Relaxed structures from a DFT study of As on O's site in GeO2 (P3121)

They can include metastable forms and reference structures, such as a clean host or a free molecule. Learned potentials proposed many of the starting structures, and made any amorphous part.

A periodic cell (AsGe54O107, charge +4, atomic moments summing to 0.9 μB), relaxed in r2SCAN:
162
Lattice="7.4813 -4.3193 -11.3487 0 8.6387 -11.3487 7.4813 4.3193 11.3487" pbc="T T T"
O 7.998 5.769 -18.159
Ge 6.325 5.332 -17.983
O 8.034 2.65 -17.531
Ge 6.395 2.289 -17.054
O 5.84 4.042 -16.626
O 6.194 1.357 -15.581
O 3.644 5.648 -15.626
O 8.715 5.647 -15.482
Ge 7.214 -0.001 -15.088
Ge 9.746 4.275 -15.084
Ge 4.746 4.412 -15.105
O 11.129 7.174 -14.675
O 6.192 7.274 -14.703
O 8.674 2.925 -14.644
O 10.729 4.587 -13.657
O 5.789 4.716 -13.736
O 7.934 0.475 -13.489
Ge 8.844 2.022 -13.155
Ge 11.358 6.179 -13.219
Ge 6.383 6.322 -13.226
O 3.058 6.019 -12.76
O 8.025 6.011 -12.706
O 5.524 1.897 -12.627
O 5.52 7.036 -11.869
O 10.55 6.959 -11.856
O 8.017 2.786 -11.781
Ge 6.526 -0.029 -11.742
Ge 3.84 6.814 -11.394
Ge 6.348 2.751 -11.273
Ge 8.879 6.754 -11.349
O 10.743 3.952 -10.879
O 8.236 8.323 -10.887
O 13.222 8.257 -10.875
O 3.181 8.37 -10.909
O 7.93 -0.605 -10.825
O 5.722 4.25 -10.735
O 6.177 1.27 -10.15
O 8.649 -3.006 -9.859
O 11.181 1.341 -9.885
O 8.703 5.709 -9.936
O 13.659 5.675 -9.904
O 3.61 5.842 -9.917
Ge 9.739 4.367 -9.496
Ge 7.2 8.644 -9.489
Ge 2.238 8.617 -9.432
Ge 12.283 8.564 -9.423
Ge 4.645 4.569 -9.339
O 3.694 3.112 -9.01
O 8.657 3.056 -8.993
O 1.192 7.285 -8.966
O 6.205 7.281 -8.981
O 11.147 7.317 -8.948
As 6.387 0.359 -8.473
O 3.365 0.422 -8.164
O 10.716 4.664 -8.054
O 13.387 8.768 -8.057
O 8.213 8.99 -8.081
O 8.004 0.606 -8.014
O 5.695 4.76 -7.952
O 3.255 8.967 -8.039
Ge 3.764 2.043 -7.628
Ge 8.921 2.09 -7.558
Ge 1.416 6.242 -7.569
Ge 11.322 6.232 -7.56
Ge 6.414 6.323 -7.512
O 5.583 1.751 -7.27
O 10.54 1.68 -7.063
O 3.076 5.988 -7.052
O 12.998 5.962 -7.058
O 8.07 6.007 -7.022
O 5.47 -1.843 -6.181
O 10.545 -1.7 -6.198
O 8.056 2.752 -6.165
O 3.092 2.622 -6.128
O 13.073 2.58 -6.119
O 5.568 7.017 -6.13
O 10.572 6.961 -6.143
Ge 3.759 -1.909 -5.676
Ge 6.408 2.435 -5.695
Ge 3.9 6.724 -5.663
Ge 8.944 -1.994 -5.571
Ge 11.394 2.345 -5.647
Ge 1.398 2.408 -5.616
Ge 8.898 6.722 -5.633
O 8.244 -0.414 -5.221
O 3.221 -0.32 -5.195
O 5.625 3.918 -5.25
O 10.779 3.923 -5.169
O 3.207 8.273 -5.186
O 8.255 8.286 -5.167
O 0.866 4.001 -5.035
O 6.14 1.249 -4.438
O 11.163 1.276 -4.258
O 3.693 5.675 -4.254
O 6.203 9.973 -4.259
O 1.18 1.347 -4.228
O 8.761 5.669 -4.218
Ge 12.138 -0.13 -3.849
Ge 2.227 0.005 -3.752
Ge 7.222 -0.019 -3.838
Ge 4.694 4.313 -3.781
Ge 9.782 4.313 -3.767
Ge 7.224 8.626 -3.771
O 11.318 7.288 -3.396
O 3.638 2.997 -3.285
O 8.748 2.978 -3.278
O 6.186 7.285 -3.304
O 8.684 11.611 -3.308
O 13.678 2.968 -3.245
O 13.146 0.223 -2.412
O 3.257 0.366 -2.371
O 8.171 0.372 -2.408
O 5.768 4.644 -2.425
O 10.841 4.707 -2.384
O 8.247 8.975 -2.37
Ge 13.903 1.716 -2.015
Ge 3.852 1.949 -1.874
Ge 8.835 1.91 -1.88
Ge 6.37 6.22 -1.911
Ge 11.316 6.327 -1.913
Ge 8.854 10.553 -1.896
O 0.56 1.555 -1.398
O 5.531 1.733 -1.412
O 8.04 5.995 -1.392
O 5.554 10.285 -1.392
O 10.497 1.572 -1.335
O 2.977 5.937 -1.3
O 13.025 2.564 -0.591
O 8.04 2.634 -0.487
O 2.979 2.661 -0.502
O 5.541 6.902 -0.509
O 10.496 7.038 -0.541
O 8.04 11.268 -0.503
Ge 1.363 2.258 0.036
Ge 11.302 2.292 0.03
Ge 6.356 2.408 -0.001
Ge 3.893 6.683 0.039
Ge 8.827 6.755 -0.015
Ge 6.378 10.991 -0.001
O 10.839 3.927 0.484
O 5.731 3.977 0.487
O 8.213 8.306 0.522
O 6.159 1.342 1.394
O 8.75 5.682 1.394
O 11.426 1.426 1.546
Ge 9.745 4.318 1.839
Ge 4.751 4.317 1.917
Ge 7.205 8.651 1.933
O 8.748 2.97 2.331
O 3.708 2.978 2.387
O 6.182 7.302 2.407
O 5.791 4.665 3.308
O 8.213 8.999 3.352
Ge 3.909 1.897 3.765
Ge 8.831 1.915 3.752
Ge 6.4 6.238 3.799
O 5.571 1.635 4.267
O 10.5 1.668 4.27
O 8.096 6.091 4.292
O 8.043 2.652 5.144
Ge 6.385 2.349 5.659
O 5.714 3.912 6.127

A periodic cell (AsGe24O47, charge +1), relaxed in r2SCAN:
72
Lattice="-4.9875 -8.6387 0 -9.9751 0 0 0 0 -11.3487" pbc="T T T"
O -4.264 -4.651 -10.979
O -1.705 -0.366 -10.917
O -6.725 -0.217 -10.905
O -9.168 -4.644 -10.776
O -11.409 -3.013 -10.065
O -6.219 -2.785 -9.991
O -13.756 -7.211 -9.916
O -8.033 -6.964 -9.782
Ge -5.358 -4.294 -9.633
Ge -12.705 -8.56 -9.464
Ge -10.356 -4.283 -9.482
Ge -2.496 -0.074 -9.384
O -11.175 -5.766 -9.029
O -8.779 -1.251 -9.008
O -3.796 -1.173 -8.988
As -7.256 -5.479 -8.709
O -4.348 -3.929 -8.199
O -11.67 -8.28 -8.053
O -6.446 -8.563 -7.975
O -9.505 -3.787 -8.027
Ge -3.726 -2.378 -7.655
Ge -8.72 -2.274 -7.576
Ge -11.023 -6.723 -7.539
Ge -6.031 -6.955 -7.31
O -9.327 -6.91 -7.057
O -7.083 -2.712 -7.071
O -2.076 -2.676 -7.108
O -4.313 -7.036 -6.976
O -4.565 -1.678 -6.276
O -11.826 -5.982 -6.155
O -9.542 -1.625 -6.168
O -6.832 -6.38 -5.822
Ge -6.203 -1.963 -5.719
Ge -1.231 -1.992 -5.713
Ge -13.488 -6.229 -5.618
Ge -8.574 -6.341 -5.541
O -4.23 -4.666 -5.241
O -6.828 -0.39 -5.231
O -1.863 -0.438 -5.19
O -9.122 -4.717 -5.148
O -11.293 -3.078 -4.322
O -6.317 -3.011 -4.303
O -8.912 -7.387 -4.163
O -13.676 -7.218 -4.169
Ge -10.186 -4.331 -3.787
Ge -5.241 -4.319 -3.829
Ge -2.809 -0.056 -3.756
Ge -7.73 -0.001 -3.763
O -11.162 -5.706 -3.28
O -6.264 -5.659 -3.336
O -3.832 -1.416 -3.341
O -8.804 -1.309 -3.285
O -11.652 -8.319 -2.382
O -6.765 -8.28 -2.377
O -9.199 -3.964 -2.36
O -4.245 -4.006 -2.403
Ge -6.05 -6.726 -1.963
Ge -11.066 -6.746 -1.865
Ge -8.563 -2.383 -1.905
Ge -3.626 -2.434 -1.92
O -1.922 -2.622 -1.508
O -4.423 -7.039 -1.379
O -6.88 -2.554 -1.436
O -9.452 -7.091 -1.173
O -6.881 -5.88 -0.627
O -11.912 -5.962 -0.529
O -9.396 -1.744 -0.482
O -4.382 -1.636 -0.539
Ge -8.51 -6.141 -0.064
Ge -11.093 -1.948 -0.103
Ge -6.072 -1.776 -0.068
Ge -3.603 -6.233 -0.034

A periodic cell (AsGe24O47, charge +1), relaxed in r2SCAN:
72
Lattice="-4.9875 -8.6387 0 -9.9751 0 0 0 0 -11.3487" pbc="T T T"
Ge -8.584 -6.324 -11.253
O -4.327 -4.715 -11.164
O -9.142 -4.723 -10.819
O -1.752 -0.395 -10.849
O -6.691 -0.259 -10.847
Ge -5.945 -4.721 -10.446
O -6.534 -3.055 -10.438
O -13.674 -7.168 -9.897
O -11.235 -2.988 -9.944
O -8.531 -7.256 -9.77
Ge -12.689 -8.561 -9.427
Ge -10.18 -4.292 -9.439
Ge -2.679 -0.12 -9.367
O -3.809 -1.405 -8.953
O -8.828 -1.199 -8.985
O -11.174 -5.645 -8.946
O -4.375 -4.078 -8.072
O -9.103 -3.873 -8.107
O -6.592 -8.473 -7.997
O -11.654 -8.238 -8.04
As -6.093 -4.647 -8.044
Ge -3.714 -2.498 -7.563
Ge -8.659 -2.247 -7.575
Ge -11.025 -6.681 -7.522
Ge -5.919 -6.961 -7.347
O -2.035 -2.743 -7.081
O -6.96 -2.293 -7.114
O -9.358 -6.963 -7.039
O -4.285 -7.355 -6.78
O -11.864 -5.954 -6.145
O -9.521 -1.756 -6.138
O -4.448 -1.732 -6.146
O -6.838 -6.433 -5.88
Ge -1.222 -2.024 -5.678
Ge -8.56 -6.373 -5.578
Ge -13.491 -6.312 -5.578
Ge -6.127 -1.822 -5.632
O -4.358 -4.777 -5.295
O -9.122 -4.745 -5.192
O -1.782 -0.453 -5.132
O -6.714 -0.271 -5.065
O -6.363 -3.046 -4.381
O -11.315 -3.111 -4.293
O -8.879 -7.39 -4.167
O -13.627 -7.133 -4.023
Ge -10.182 -4.369 -3.833
Ge -5.269 -4.317 -3.848
Ge -12.716 -8.59 -3.652
Ge -2.768 -0.035 -3.735
O -11.15 -5.742 -3.314
O -3.789 -1.388 -3.299
O -8.9 -1.221 -3.317
O -6.308 -5.594 -3.189
O -4.201 -3.986 -2.483
O -9.212 -3.952 -2.413
O -11.668 -8.303 -2.254
O -6.769 -8.245 -2.315
Ge -8.645 -2.35 -1.983
Ge -10.979 -6.73 -1.879
Ge -6.005 -6.729 -1.895
Ge -3.594 -2.438 -1.902
O -6.907 -2.394 -1.699
O -1.925 -2.663 -1.394
O -4.398 -7.117 -1.325
O -9.323 -7.032 -1.316
O -4.433 -1.669 -0.55
O -11.814 -5.961 -0.517
O -9.39 -1.739 -0.501
O -6.845 -5.944 -0.397
Ge -6.158 -1.765 -0.229
Ge -13.475 -6.262 -0.05
Ge -11.068 -1.947 -0.013

A periodic cell (AsGe24O47, charge +1), relaxed in r2SCAN:
72
Lattice="-4.9875 -8.6387 0 -9.9751 0 0 0 0 -11.3487" pbc="T T T"
O -4.381 -4.807 -11.06
O -1.854 -0.375 -10.956
O -9.248 -4.634 -10.908
O -6.695 -0.463 -10.774
O -6.551 -3.266 -10.171
O -9.033 -7.384 -10.14
Ge -5.861 -4.912 -10.062
O -13.737 -7.32 -10.04
O -11.264 -2.926 -9.914
Ge -7.78 -8.491 -9.551
Ge -10.209 -4.253 -9.466
Ge -12.734 -8.632 -9.448
O -11.233 -5.598 -8.988
O -8.851 -1.245 -8.874
O -3.768 -1.13 -8.831
O -6.702 -7.481 -8.632
O -9.106 -3.943 -8.111
O -11.848 -8.164 -7.992
O -4.056 -3.869 -8.019
Ge -11.036 -6.657 -7.596
As -5.495 -4.777 -7.488
Ge -8.557 -2.368 -7.544
Ge -3.516 -2.258 -7.518
O -4.48 -6.332 -7.221
O -9.386 -6.998 -7.123
O -6.831 -2.463 -7.144
O -1.805 -2.376 -7.124
Ge -5.881 -7.861 -7.037
O -11.819 -5.883 -6.188
O -6.806 -6.456 -6.108
O -4.362 -1.694 -6.067
O -9.285 -1.871 -6.012
Ge -8.506 -6.417 -5.693
Ge -13.469 -6.115 -5.681
Ge -6.065 -1.852 -5.655
Ge -11 -1.958 -5.59
O -9.055 -4.804 -5.216
O -4.335 -4.635 -5.188
O -6.718 -0.304 -5.172
O -1.731 -0.481 -4.945
O -13.823 -7.322 -4.46
O -11.29 -3.173 -4.368
O -8.895 -7.451 -4.306
O -6.366 -2.988 -4.33
Ge -10.148 -4.418 -3.884
Ge -12.79 -8.621 -3.817
Ge -5.332 -4.282 -3.742
Ge -2.854 -0.05 -3.651
O -11.269 -5.706 -3.429
O -8.898 -1.264 -3.325
O -6.386 -5.586 -3.194
O -3.909 -1.356 -3.151
O -11.814 -8.255 -2.393
O -9.234 -3.955 -2.445
O -4.231 -4.014 -2.404
O -6.865 -8.212 -2.258
Ge -11.077 -6.711 -2.004
Ge -8.656 -2.365 -1.956
Ge -6.12 -6.688 -1.841
Ge -3.641 -2.466 -1.804
O -9.367 -6.839 -1.576
O -4.438 -7.024 -1.481
O -6.949 -2.534 -1.549
O -1.945 -2.675 -1.396
O -11.86 -6.019 -0.573
O -9.435 -1.712 -0.509
O -4.471 -1.862 -0.377
O -6.925 -5.997 -0.329
Ge -13.528 -6.309 -0.116
Ge -8.722 -6.227 -0.061
Ge -6.188 -2.033 -0.031
Ge -1.14 -1.922 -0.013

A periodic cell (AsGe54O107, charge +3), relaxed in r2SCAN:
162
Lattice="7.4813 -4.3193 -11.3487 0 8.6387 -11.3487 7.4813 4.3193 11.3487" pbc="T T T"
O 7.957 5.77 -18.202
Ge 6.277 5.343 -18.03
O 7.996 2.681 -17.548
Ge 6.372 2.29 -17.045
O 5.801 4.052 -16.661
O 6.17 1.347 -15.576
O 3.621 5.734 -15.649
O 8.677 5.691 -15.521
Ge 4.733 4.498 -15.151
Ge 7.21 -0.02 -15.104
Ge 9.727 4.334 -15.123
O 8.686 2.955 -14.714
O 11.147 7.177 -14.707
O 6.156 7.34 -14.707
O 5.78 4.784 -13.789
O 10.68 4.622 -13.67
O 7.972 0.523 -13.553
Ge 8.88 2.055 -13.223
Ge 11.354 6.196 -13.239
Ge 6.361 6.379 -13.242
O 3.049 6.06 -12.752
O 5.56 2.132 -12.686
O 7.999 6.04 -12.721
Ge 6.163 0.071 -12.138
O 8.108 2.888 -11.859
O 10.534 6.985 -11.886
O 5.505 7.067 -11.865
Ge 3.836 6.817 -11.365
Ge 8.871 6.759 -11.363
Ge 8.82 -1.98 -11.324
Ge 6.468 2.801 -11.268
O 7.878 -0.496 -10.869
O 10.755 3.975 -10.866
O 13.15 8.195 -10.882
O 8.234 8.329 -10.897
O 3.155 8.372 -10.893
O 5.818 4.283 -10.694
O 6.265 1.302 -10.25
O 8.707 5.709 -9.951
O 8.633 -2.93 -9.864
O 11.159 1.351 -9.93
O 13.659 5.657 -9.898
O 3.625 5.806 -9.919
Ge 9.716 4.35 -9.494
Ge 7.209 8.655 -9.494
Ge 12.197 8.491 -9.436
Ge 2.192 8.659 -9.439
Ge 4.667 4.522 -9.343
As 6.99 -0.093 -9.247
O 3.738 3.059 -9.031
O 8.61 3.052 -9.023
O 1.157 7.317 -8.974
O 6.211 7.294 -8.991
O 11.121 7.206 -8.942
O 8.308 0.455 -8.29
O 13.334 8.799 -8.114
O 8.221 9.006 -8.087
O 10.675 4.602 -8.025
O 3.203 9.003 -8.041
O 5.659 4.787 -7.921
Ge 3.871 2.005 -7.613
Ge 8.888 2.01 -7.625
Ge 1.398 6.275 -7.574
Ge 11.299 6.161 -7.532
Ge 6.398 6.339 -7.515
O 5.565 1.768 -7.164
O 10.533 1.715 -7.091
O 12.986 5.936 -7.047
O 8.056 6.031 -7.016
O 3.055 6.052 -7.05
O 5.469 -1.828 -6.177
O 10.482 -1.651 -6.235
O 8.049 2.611 -6.201
O 3.057 2.693 -6.205
O 13.033 2.594 -6.104
O 10.565 6.942 -6.135
O 5.562 7.081 -6.15
Ge 3.754 -1.826 -5.702
Ge 1.402 2.425 -5.676
Ge 11.34 2.37 -5.657
Ge 6.361 2.451 -5.729
Ge 3.9 6.779 -5.67
Ge 8.876 -1.952 -5.619
Ge 8.885 6.745 -5.629
O 8.168 -0.38 -5.272
O 3.227 -0.242 -5.202
O 5.738 4.005 -5.205
O 3.223 8.34 -5.202
O 8.263 8.322 -5.176
O 0.791 4.001 -5.104
O 10.789 3.959 -5.135
O 11.149 1.286 -4.268
O 6.148 1.375 -4.345
O 3.718 5.727 -4.263
O 6.224 10.032 -4.276
O 1.19 1.417 -4.24
O 8.764 5.715 -4.199
Ge 12.141 -0.12 -3.897
Ge 7.183 0.044 -3.864
Ge 2.235 0.082 -3.756
Ge 4.743 4.374 -3.791
Ge 7.234 8.68 -3.783
Ge 9.807 4.381 -3.729
O 11.261 7.4 -3.425
O 3.654 3.081 -3.287
O 8.762 3.055 -3.255
O 6.195 7.345 -3.303
O 8.704 11.675 -3.311
O 13.657 3.006 -3.117
O 13.251 0.156 -2.528
O 3.247 0.449 -2.365
O 8.177 0.387 -2.449
O 5.766 4.712 -2.395
O 10.889 4.831 -2.374
O 8.254 9.036 -2.383
Ge 13.868 1.657 -1.947
Ge 8.822 1.926 -1.906
Ge 3.847 2.034 -1.877
Ge 6.388 6.282 -1.907
Ge 11.335 6.477 -1.926
Ge 8.86 10.613 -1.902
O 0.569 1.61 -1.4
O 10.482 1.579 -1.399
O 5.511 1.774 -1.389
O 3.016 5.982 -1.352
O 8.065 6.062 -1.411
O 5.534 10.24 -1.391
O 13 2.22 -0.467
O 8.043 2.638 -0.497
O 2.955 2.745 -0.506
O 5.557 6.956 -0.5
O 10.514 7.123 -0.529
O 8.004 11.302 -0.519
Ge 11.276 2.162 0.039
Ge 6.365 2.434 0.008
Ge 3.899 6.715 0.013
Ge 8.858 6.774 -0.01
Ge 6.358 10.958 -0.005
O 10.917 3.834 0.504
O 5.744 4.003 0.495
O 8.212 8.307 0.538
O 8.797 5.649 1.343
O 6.171 1.359 1.397
O 11.18 1.239 1.526
Ge 9.81 4.307 1.83
Ge 4.727 4.337 1.899
Ge 7.206 8.639 1.95
O 8.751 2.984 2.289
O 3.695 2.984 2.354
O 6.173 7.301 2.425
O 10.808 4.726 3.23
O 5.741 4.672 3.306
O 8.219 9.019 3.354
Ge 8.84 1.942 3.712
Ge 3.873 1.927 3.757
Ge 6.357 6.233 3.822
O 5.529 1.63 4.256
O 10.502 1.717 4.259
O 8.047 6.05 4.292
O 8.033 2.675 5.1
Ge 6.379 2.373 5.611
O 5.662 3.926 6.038

A periodic cell (AsGe24O47, charge +3), relaxed in r2SCAN:
72
Lattice="-4.9875 -8.6387 0 -9.9751 0 0 0 0 -11.3487" pbc="T T T"
Ge -8.603 -6.305 -11.329
Ge -11.012 -1.929 -11.337
O -6.775 -0.199 -11.05
O -4.514 -5.082 -10.805
O -9.114 -4.706 -10.832
O -1.668 -0.357 -10.824
O -13.691 -7.329 -10.022
O -11.266 -3.026 -9.97
O -8.639 -7.27 -9.855
As -5.663 -6.085 -9.933
O -6.37 -2.422 -9.769
Ge -10.237 -4.363 -9.496
Ge -7.704 -0.118 -9.545
Ge -2.735 -0.086 -9.447
O -11.26 -5.731 -9.082
O -3.799 -1.385 -8.997
O -8.905 -1.281 -8.986
Ge -6.149 -3.82 -8.679
O -11.744 -8.36 -8.112
O -6.632 -8.417 -8.081
O -9.217 -3.966 -8.088
O -4.497 -3.881 -7.985
Ge -11.171 -6.765 -7.646
Ge -3.652 -2.403 -7.566
Ge -8.728 -2.347 -7.603
O -6.988 -2.711 -7.154
O -9.525 -6.952 -7.05
O -1.984 -2.661 -7.047
O -4.603 -7.065 -6.865
Ge -6.263 -7.552 -6.632
O -12.014 -5.981 -6.306
O -9.484 -1.631 -6.184
O -4.469 -1.606 -6.209
O -7.091 -6.092 -6.143
Ge -8.808 -6.146 -5.668
Ge -1.16 -1.958 -5.671
Ge -6.115 -1.92 -5.702
Ge -3.623 -6.234 -5.618
O -6.876 -0.395 -5.31
O -1.733 -0.215 -5.295
O -4.262 -4.665 -5.155
O -9.306 -4.527 -5.222
O -8.895 -7.23 -4.253
O -6.305 -2.963 -4.302
O -13.753 -7.281 -4.203
O -11.295 -2.831 -4.173
Ge -7.8 -8.493 -3.756
Ge -7.721 -0.004 -3.796
Ge -10.224 -4.18 -3.735
Ge -5.223 -4.238 -3.736
O -11.209 -5.594 -3.378
O -3.7 -1.3 -3.365
O -6.28 -5.544 -3.172
O -8.729 -1.327 -3.242
O -11.559 -8.266 -2.501
O -6.685 -8.207 -2.435
O -4.189 -3.873 -2.356
O -9.191 -3.926 -2.341
Ge -10.948 -6.693 -2.031
Ge -5.963 -6.697 -1.899
Ge -3.521 -2.307 -1.905
Ge -8.512 -2.374 -1.837
O -4.305 -7.056 -1.459
O -9.287 -6.958 -1.454
O -1.858 -2.571 -1.414
O -6.84 -2.666 -1.346
O -11.746 -5.93 -0.612
O -4.35 -1.603 -0.504
O -9.327 -1.69 -0.426
O -6.803 -6.149 -0.33
Ge -13.355 -6.343 -0.13
Ge -6.035 -1.786 -0.042

A periodic cell (AsGe24O47, charge +3), relaxed in r2SCAN:
72
Lattice="-4.9875 -8.6387 0 -9.9751 0 0 0 0 -11.3487" pbc="T T T"
Ge -6.137 -2.081 -11.32
O -1.729 -0.263 -10.952
O -4.077 -4.668 -10.925
O -6.795 -0.502 -10.854
O -9.276 -4.571 -10.806
O -8.826 -7.148 -9.96
O -13.83 -7.333 -9.896
O -6.252 -3.156 -9.886
O -11.343 -2.812 -9.912
Ge -7.714 -8.484 -9.591
Ge -4.995 -4.309 -9.451
Ge -10.349 -4.165 -9.462
Ge -7.66 -0.058 -9.41
O -11.346 -5.514 -8.927
O -8.817 -1.226 -8.804
O -3.7 -1.037 -8.793
Ge -5.06 -6.649 -8.563
O -6.642 -7.546 -8.426
O -11.514 -8.217 -8.15
O -3.977 -3.815 -8.115
As -7.889 -5.708 -8.013
O -9.233 -3.897 -8.036
Ge -11.091 -6.614 -7.581
Ge -3.45 -2.243 -7.524
Ge -8.572 -2.317 -7.434
O -4.158 -7.119 -7.151
O -9.3 -6.594 -7.115
O -6.882 -2.653 -7.1
O -1.76 -2.437 -7.093
O -7.167 -5.669 -6.403
O -11.799 -6.081 -6.074
O -4.349 -1.72 -6.108
O -9.335 -1.717 -5.979
Ge -13.507 -6.358 -5.653
Ge -6.029 -1.999 -5.669
Ge -11.039 -1.887 -5.558
Ge -8.571 -6.115 -5.365
O -4.297 -4.831 -5.257
O -6.729 -0.448 -5.227
O -1.766 -0.33 -5.133
O -9.335 -4.616 -4.989
O -13.777 -7.434 -4.298
O -8.869 -7.406 -4.269
O -6.276 -3.083 -4.304
O -11.414 -2.965 -4.211
Ge -5.248 -4.422 -3.818
Ge -7.749 -0.14 -3.819
Ge -2.809 -0.096 -3.731
Ge -10.415 -4.278 -3.608
O -6.363 -5.735 -3.366
O -8.801 -1.445 -3.285
O -3.896 -1.384 -3.254
O -11.431 -5.661 -3.221
O -11.718 -8.401 -2.418
O -4.256 -4.067 -2.397
O -6.837 -8.309 -2.316
O -9.372 -3.986 -2.22
Ge -11.128 -6.831 -1.932
Ge -6.207 -6.728 -1.895
Ge -3.674 -2.48 -1.882
Ge -8.628 -2.431 -1.835
O -9.433 -6.924 -1.454
O -4.53 -7.007 -1.391
O -6.97 -2.772 -1.352
O -1.981 -2.662 -1.405
O -6.978 -5.982 -0.472
O -9.434 -1.664 -0.457
O -11.887 -6.287 -0.416
O -4.457 -1.835 -0.425
Ge -13.592 -6.271 -0.107
Ge -8.7 -6.117 -0.083
Ge -1.155 -1.874 -0.068

A periodic cell (AsGe54O107, charge +3), relaxed in r2SCAN:
162
Lattice="7.4813 -4.3193 -11.3487 0 8.6387 -11.3487 7.4813 4.3193 11.3487" pbc="T T T"
O 5.845 5.404 -19.808
O 8.261 5.875 -18.504
O 8.132 2.638 -17.419
Ge 6.444 2.438 -16.981
O 5.761 4.006 -16.537
O 8.694 5.594 -15.69
O 6.169 1.383 -15.595
O 3.664 5.578 -15.639
Ge 7.203 0.043 -15.104
Ge 4.76 4.258 -15.113
Ge 9.736 4.278 -15.142
O 6.158 7.263 -14.744
O 11.188 7.323 -14.684
O 8.661 2.995 -14.596
O 8.23 0.356 -13.703
O 5.724 4.685 -13.705
O 10.736 4.694 -13.746
Ge 6.369 6.267 -13.28
Ge 11.369 6.264 -13.282
Ge 8.866 1.926 -13.205
O 3.055 6.039 -12.798
O 8.052 6.077 -12.81
O 5.503 1.619 -12.698
O 5.544 6.988 -11.891
O 10.571 6.993 -11.877
O 8.024 2.551 -11.779
Ge 11.358 2.45 -11.355
Ge 3.877 6.724 -11.4
Ge 8.883 6.778 -11.418
Ge 6.349 2.305 -11.313
O 8.403 -0.304 -10.927
O 10.711 4.023 -10.905
O 3.184 8.283 -10.897
O 13.3 8.345 -10.941
O 8.248 8.351 -10.937
O 5.714 3.87 -10.838
O 3.717 5.7 -9.97
O 8.721 5.782 -9.971
O 8.651 -2.971 -9.9
O 6.207 1.169 -9.924
O 11.179 1.413 -9.934
O 13.639 5.756 -9.925
Ge 12.267 8.768 -9.609
Ge 7.46 0.027 -9.463
Ge 4.743 4.365 -9.455
Ge 9.762 4.451 -9.481
Ge 7.291 8.678 -9.492
Ge 2.35 8.601 -9.397
O 6.256 7.371 -8.954
O 3.673 3.058 -8.921
O 8.701 3.163 -8.918
O 1.183 7.431 -8.84
O 11.279 7.576 -8.837
Ge 7.412 -2.308 -8.602
O 8.442 0.485 -8.088
O 5.799 4.72 -8.088
O 10.844 4.834 -8.138
O 3.425 9.065 -8.105
O 8.405 9.075 -8.148
As 4.558 -1.373 -8.048
Ge 8.984 2.083 -7.557
Ge 6.445 6.277 -7.577
Ge 3.885 2.061 -7.497
Ge 1.423 6.273 -7.501
Ge 11.452 6.364 -7.549
O 5.55 1.698 -7.076
O 10.658 1.854 -7.096
O 3.117 6.034 -7.101
O 8.126 6.049 -7.107
O 13.143 6.178 -7.108
O 5.304 -1.34 -6.445
O 5.614 6.94 -6.168
O 10.661 -1.704 -6.135
O 3.047 2.638 -6.074
O 8.094 2.624 -6.136
O 13.128 2.691 -6.121
O 10.598 7.007 -6.146
Ge 8.976 -1.985 -5.712
Ge 6.419 2.381 -5.675
Ge 3.944 6.693 -5.674
Ge 8.92 6.728 -5.679
Ge 1.344 2.445 -5.642
Ge 11.448 2.469 -5.643
Ge 3.902 -1.78 -5.407
O 8.197 -0.463 -5.3
O 5.739 3.925 -5.192
O 0.724 4.017 -5.172
O 3.278 8.246 -5.19
O 8.262 8.293 -5.209
O 3.16 -0.265 -5.055
O 10.775 4.016 -5.147
O 6.197 1.271 -4.321
O 11.204 1.354 -4.298
O 3.712 5.629 -4.285
O 8.696 5.684 -4.276
O 6.212 9.972 -4.277
O 1.103 1.422 -4.213
Ge 7.254 -0.057 -3.862
Ge 12.233 0.021 -3.799
Ge 4.753 4.308 -3.776
Ge 9.709 4.337 -3.775
Ge 7.237 8.618 -3.804
Ge 2.108 0.1 -3.661
O 8.641 3.001 -3.345
O 6.175 7.304 -3.327
O 11.174 7.277 -3.284
O 8.613 11.658 -3.264
O 3.704 2.988 -3.248
O 13.617 3.052 -3.247
O 8.25 0.339 -2.456
O 13.194 0.401 -2.361
O 5.767 4.679 -2.379
O 8.246 8.991 -2.397
O 3.199 0.384 -2.309
O 10.663 4.676 -2.32
Ge 8.806 1.934 -1.953
Ge 3.955 1.914 -1.879
Ge 13.804 1.969 -1.873
Ge 11.324 6.24 -1.855
Ge 6.352 6.27 -1.904
Ge 8.842 10.562 -1.89
O 10.496 1.738 -1.453
O 0.516 1.669 -1.359
O 5.617 1.679 -1.385
O 3.061 6.021 -1.385
O 8.032 6.075 -1.404
O 5.564 10.352 -1.437
O 8.064 2.653 -0.516
O 5.55 6.988 -0.505
O 10.52 7.002 -0.477
O 8.061 11.266 -0.473
O 3.14 2.516 -0.415
O 13.001 2.628 -0.424
Ge 1.442 2.428 -0.091
Ge 11.266 2.506 -0.09
Ge 6.398 2.435 0.016
Ge 8.821 6.862 -0.045
Ge 6.376 11.036 -0.04
O 5.73 3.994 0.479
O 10.735 4.072 0.528
O 8.199 8.421 0.469
O 6.25 1.401 1.442
O 11.137 1.455 1.364
O 8.634 5.847 1.415
Ge 9.635 4.503 1.841
Ge 4.746 4.407 1.892
Ge 7.203 8.736 1.902
O 3.701 3.082 2.417
O 8.651 3.144 2.362
O 6.185 7.391 2.389
O 5.783 4.757 3.279
O 10.734 4.761 3.282
O 8.245 9.065 3.292
Ge 8.811 2.045 3.717
Ge 4.016 2.006 3.778
Ge 6.402 6.326 3.781
O 5.699 1.796 4.239
O 10.634 2.078 4.199
O 8.083 6.06 4.268
O 8.157 2.614 5.232
Ge 6.45 2.422 5.716
O 5.835 3.994 6.194
